Crystal record: PdNiInSb (Pmn21)

The starting structure is that of NiSi (Pnma), with Si replaced by equal parts of In and Sb and half of the Ni replaced by Pd in one ordered arrangement.

How was it computed?
r2SCAN: meta-GGA DFT (our DFT code), gave the structure
PBEsol: plane-wave DFT (our DFT code), relaxed for itself
PET-OMat-S: machine-learned potential, relaxed for itself

Computing times, on virtual CPUs of a shared Intel Xeon (Granite Rapids) server
Method | k-points | One run
r2SCAN (our DFT code) | 11×6×7 | 2.1 min on 4 CPUs
r2SCAN (GPAW) | 11×6×7 | not given
PBEsol (our DFT code) | 11×6×7 | 2.7 min on 2 CPUs
r2SCAN+rVV10 (our DFT code) | 11×6×7 | 4.7 min on 1 CPU
PET-OMat-S | n/a | under 1 s on 1 CPU
One run is the wall time to compute the 8-atom cell from scratch, at fixed geometry with those k-points, plus any analysis of its bands, orbitals and charges, which differs between methods.

The properties listed below are for a state with no moment on Ni. The density of states is a broadened average over interpolated bands, and can be 20% or more from the value at the Fermi level itself.

Where are the atoms?
data_PdNiInSb
_symmetry_space_group_name_H-M 'Pmn21'
_symmetry_Int_Tables_number 31
_cell_length_a 3.673
_cell_length_b 6.292
_cell_length_c 6.309
_cell_angle_alpha 90
_cell_angle_beta 90
_cell_angle_gamma 90
loop_
_atom_site_label
_atom_site_fract_x
_atom_site_fract_y
_atom_site_fract_z
Ni1 0 0.2214 0.6714
Pd1 0 0.7733 0.813
In1 0 0.4696 0.1071
Sb1 0 0.916 0.4085

What does the calculation predict?
Property | r2SCAN | PBEsol | PET-OMat-S
Formation energy (eV/atom) | −0.317 | −0.328 | −0.294
Volume per atom (Å³) | 18.22 | 17.79 | 18.66
Bulk modulus (GPa) | n/a | n/a | 90
Density of states at E_F (states/eV per atom) | 0.33 | 0.34 | n/a

It has no band gap in r2SCAN.

What is known of its stability?
At 0 K, PET-OMat-S finds no imaginary vibration in a supercell of 64 atoms.